YMn4Ga8 (I4/mmm)

The starting structure is that of YCr4Al8 (I4/mmm), with Cr replaced by Mn, and Al replaced by Ga.

VASP relaxed the atoms and the lattice in PBE, with PBE PAW potentials (Mn_pv, Ga_d, Y_sv), a 520 eV cutoff, Gaussian smearing of 0.1 eV and 6×6×6 k-points along the computed cell's own vectors. The spins are collinear and spin–orbit coupling is left out, so no moment has an orbital part. An atom's moment is the part within a sphere round it, so the atoms' moments needn't add up to the cell's. In a test, such moments on V to Ni lay typically 0.2 to 0.4 μB from measured ordered moments. In a test, a search of spin orders like the one below ended with antiparallel spins for three in four known antiferromagnets, and with parallel ones for seven in eight ferromagnets.

Computing times, on virtual CPUs of a shared server
Method | k-points | Work | Runs | Total CPU time
PBE (VASP) | 6×6×6 | 1 cell of 13 atoms, relaxed | 6 | 6.3 h
A total includes any relaxation, mostly from another method's geometry, and further runs for band edges, spin states, other properties or references, whose cells and meshes can differ.

The PBE formation energy is against the pure elements, each relaxed by the same method, and has no fitted corrections. In a test on known compounds, such values lay typically 0.05 eV per atom from measured enthalpies, and over 0.18 in one case of ten. It doesn't show whether the crystal is stable against other compounds.

The crystal is tetragonal (I4/mmm). Its 13-atom cell in POSCAR format:
YMn4Ga8
1.0
-4.3986 4.3986 2.6062
4.3986 -4.3986 2.6062
4.3986 4.3986 -2.6062
Mn Ga Y
4 8 1
Direct
0.5 0.5 0.5
0.5 0 0
0 0.5 0
0 0 0.5
0 0.6667 0.6667
0.6667 0 0.6667
0.3333 0 0.3333
0 0.3333 0.3333
0.5 0.7273 0.2273
0.7273 0.5 0.2273
0.2727 0.5 0.7727
0.5 0.2727 0.7727
0 0 0

Spin moments in μB, in the same order of atoms:
PBE: 2.29 2.29 2.29 2.29 −0.05 −0.05 −0.05 −0.05 −0.07 −0.07 −0.07 −0.07 −0.10

Property | Method and value
Net spin moment of the 13-atom cell | PBE gives 8.74 μB
Formation energy | PBE gives −0.251 eV/atom
Volume | PBE gives 15.52 Å³ per atom

In PBE the state given has parallel spins, and no gap or one of under 0.1 eV. Its spins started with sizes of 4 μB on Mn. The crystal was first relaxed from a start with parallel spins, and two other patterns of signs were then tried at that geometry. The first state is the one given. The nearest other had antiparallel spins that cancel, and lay 21 meV per atom of Mn above it. An order that wasn't tried may lie lower. The relaxation kept the symmetry of the atoms and their starting spins. Any distortions of under 0.02 Å were then averaged out.